Computed properties of Ba2SnO4 (Pnma)

Ba2SnO4 was derived from Ba2SiO4 (Pnma) by replacing Si by Sn.

Method
We optimised the atoms and lattice with plane-wave PBEsol in our DFT code, keeping the symmetry. We then ran the hybrid PBE0@PBE (GPAW) on the result. For comparison we relaxed it with the machine-learned potential SevenNet-0.

Computing times, on virtual CPUs of a shared Intel Xeon (Granite Rapids) server
Method | k-points | One run
PBEsol (our DFT code) | 4×3×2 | 1.9 min on 1 CPU
r2SCAN (our DFT code) | 4×3×2 | 79 s on 2 CPUs
PBE0@PBE (GPAW) | 2×2×1 | not given
SevenNet-0 | n/a | under 1 s on 1 CPU
One run is the wall time to compute the 28-atom cell from scratch, at fixed geometry with those k-points, plus any analysis of its bands, orbitals and charges, which differs between methods.

A machine-learned potential finds that this structure, once disturbed, distorts and gains at least 31 meV per atom.

Structure
data_Ba2SnO4
_symmetry_space_group_name_H-M 'Pnma'
_symmetry_Int_Tables_number 62
_cell_length_a 7.723
_cell_length_b 6.174
_cell_length_c 10.903
_cell_angle_alpha 90
_cell_angle_beta 90
_cell_angle_gamma 90
loop_
_atom_site_label
_atom_site_fract_x
_atom_site_fract_y
_atom_site_fract_z
O1 0.1957 0.0108 0.1526
O2 0.3247 0.25 0.4149
O3 0.0425 0.75 0.4394
Sn1 0.2078 0.25 0.5768
Ba1 0.4985 0.25 0.2053
Ba2 0.1449 0.25 0.9452

Properties
Property | Method and value
Band gap (eV) | PBEsol gives 2.88, PBE0@PBE gives 5.27
Formation energy (eV/atom) | PBEsol gives −2.307, SevenNet-0 gives −2.291
Volume per atom (Å³) | PBEsol gives 18.57, SevenNet-0 gives 19.96
Harmonic-mean electron mass (m_e) | PBEsol gives 0.394
Harmonic-mean hole mass (m_e) | PBEsol gives 1.32

In PBEsol the gap is direct; the valence edge is mainly O p.

Experiment
A sample of this composition has been made, with a cell that fits I4/mmm (Kennedy, 1997).

Stability
At 0 K, PBEsol finds it unstable, with imaginary vibration at the zone centre (down to 73i cm⁻¹).